Relaxed structures: PtPd3Te8

Films of PtPd3Te8 with (10-10) faces were cut to different thicknesses. Each has the bulk's composition, and bare surfaces. The in-plane lattice was held at the bulk's, and all atoms relaxed.

PtPd3Te8 (P-3m1), relaxed in PBEsol:
{"group": "P-3m1", "cell": {"a": 4.044, "c": 20.322}, "sites": [["Pd", "1a", 0, 0, 0], ["Pd", "2c", 0, 0, 0.2493], ["Pt", "1b", 0, 0, 0.5], ["Te", "2d", "1/3", "2/3", 0.0666], ["Te", "2d", "1/3", "2/3", 0.3148], ["Te", "2d", "1/3", "2/3", 0.5664], ["Te", "2d", "1/3", "2/3", 0.8177]]}

The (10-10) surface of PtPd3Te8 (P-3m1), 3.5 Å film, relaxed in r2SCAN:
12
Lattice="4.068 0 0 0 21.0639 0 0 0 15.3348" pbc="T T F"
Te 0 1.48 6.84
Te 0 11.994 6.831
Te 0 6.767 6.851
Te 0 17.277 6.881
Pd 2.034 0 7.667
Pd 2.034 5.275 7.651
Pt 2.034 10.532 7.667
Pd 2.034 15.789 7.684
Te 0 3.787 8.454
Te 0 9.07 8.503
Te 0 14.297 8.484
Te 0 19.583 8.495

The (10-10) surface of PtPd3Te8 (P-3m1), 3.5 Å film, relaxed in PBEsol:
12
Lattice="4.0441 0 0 0 20.3219 0 0 0 15.3348" pbc="T T F"
Te 0 1.383 6.723
Te 0 11.514 6.68
Te 0 6.577 6.94
Te 0 16.702 6.931
Pd 2.022 0 7.667
Pd 2.022 5.096 7.669
Pt 2.022 10.161 7.667
Pd 2.022 15.226 7.666
Te 0 3.62 8.404
Te 0 13.745 8.395
Te 0 18.939 8.611
Te 0 8.808 8.655

The (10-10) surface of PtPd3Te8 (P-3m1), 7.0 Å film, relaxed in r2SCAN:
24
Lattice="4.068 0 0 0 21.0639 0 0 0 18.837" pbc="T T F"
Te 0 1.478 6.668
Te 0 6.74 6.655
Te 0 11.97 6.709
Te 0 17.286 6.675
Pd 2.034 0.043 7.632
Pd 2.034 5.308 7.621
Pd 2.034 15.851 7.638
Pt 2.034 10.554 7.673
Te 0 3.79 8.4
Te 0 14.344 8.431
Te 0 19.591 8.418
Te 0 9.045 8.469
Te 2.034 1.473 10.419
Te 2.034 6.72 10.406
Te 2.034 12.018 10.368
Te 2.034 17.274 10.437
Pd 0 5.213 11.199
Pt 0 10.51 11.164
Pd 0 15.756 11.216
Pd 0 21.021 11.205
Te 2.034 9.093 12.128
Te 2.034 3.778 12.162
Te 2.034 14.324 12.182
Te 2.034 19.586 12.169

The (10-10) surface of PtPd3Te8 (P-3m1), 7.0 Å film, relaxed in PBEsol:
24
Lattice="4.0441 0 0 0 20.3219 0 0 0 18.837" pbc="T T F"
Te 0 1.36 6.709
Te 0 6.422 6.707
Te 0 11.501 6.722
Te 0 16.616 6.711
Pd 2.022 0.017 7.741
Pd 2.022 5.09 7.75
Pt 2.022 10.155 7.749
Pd 2.022 15.272 7.74
Te 0 3.624 8.556
Te 0 8.695 8.595
Te 0 13.814 8.557
Te 0 18.877 8.562
Te 2.022 11.627 10.242
Te 2.022 1.445 10.275
Te 2.022 6.507 10.28
Te 2.022 16.698 10.281
Pd 0 5.05 11.097
Pt 0 10.167 11.088
Pd 0 15.232 11.087
Pd 0 20.305 11.096
Te 2.022 3.706 12.126
Te 2.022 8.821 12.115
Te 2.022 13.9 12.13
Te 2.022 18.962 12.128

The (10-10) surface of PtPd3Te8 (P-3m1), 10.5 Å film, relaxed in r2SCAN:
36
Lattice="4.068 0 0 0 21.0639 0 0 0 22.3392" pbc="T T F"
Te 0 1.568 6.528
Te 0 6.828 6.545
Te 0 12.046 6.599
Te 0 17.373 6.564
Pd 2.034 0.158 7.56
Pd 2.034 5.416 7.563
Pt 2.034 10.658 7.629
Pd 2.034 15.963 7.593
Te 0 3.864 8.284
Te 0 14.422 8.344
Te 0 19.682 8.321
Te 0 9.128 8.404
Te 2.034 1.432 10.225
Te 2.034 6.667 10.214
Te 2.034 11.965 10.218
Te 2.034 17.247 10.241
Pd 0 0 11.17
Pd 0 5.253 11.17
Pt 0 10.532 11.17
Pd 0 15.811 11.169
Te 2.034 3.817 12.098
Te 2.034 9.099 12.121
Te 2.034 14.397 12.125
Te 2.034 19.632 12.114
Te 0 11.936 13.936
Te 0 1.382 14.018
Te 0 6.642 13.995
Te 0 17.2 14.055
Pd 2.034 5.101 14.746
Pt 2.034 10.406 14.71
Pd 2.034 15.648 14.777
Pd 2.034 20.906 14.78
Te 0 9.018 15.74
Te 0 3.691 15.775
Te 0 14.236 15.794
Te 0 19.496 15.811

The (10-10) surface of PtPd3Te8 (P-3m1), 10.5 Å film, relaxed in PBEsol:
36
Lattice="4.0441 0 0 0 20.3219 0 0 0 22.3392" pbc="T T F"
Te 0 1.434 6.614
Te 0 6.5 6.62
Te 0 11.561 6.645
Te 0 16.688 6.636
Pd 2.022 0.085 7.672
Pd 2.022 5.154 7.671
Pt 2.022 10.218 7.698
Pd 2.022 15.335 7.682
Te 0 3.669 8.47
Te 0 8.743 8.542
Te 0 13.855 8.489
Te 0 18.931 8.498
Te 2.022 1.387 10.189
Te 2.022 6.442 10.189
Te 2.022 11.561 10.184
Te 2.022 16.641 10.193
Pd 0 0 11.17
Pd 0 5.073 11.18
Pt 0 10.161 11.17
Pd 0 15.249 11.159
Te 2.022 3.681 12.146
Te 2.022 18.935 12.15
Te 2.022 8.761 12.155
Te 2.022 13.88 12.151
Te 0 1.391 13.842
Te 0 11.579 13.797
Te 0 6.467 13.851
Te 0 16.653 13.87
Pt 2.022 10.104 14.641
Pd 2.022 4.987 14.657
Pd 2.022 15.168 14.668
Pd 2.022 20.236 14.668
Te 0 3.634 15.704
Te 0 8.761 15.695
Te 0 13.822 15.719
Te 0 18.888 15.726
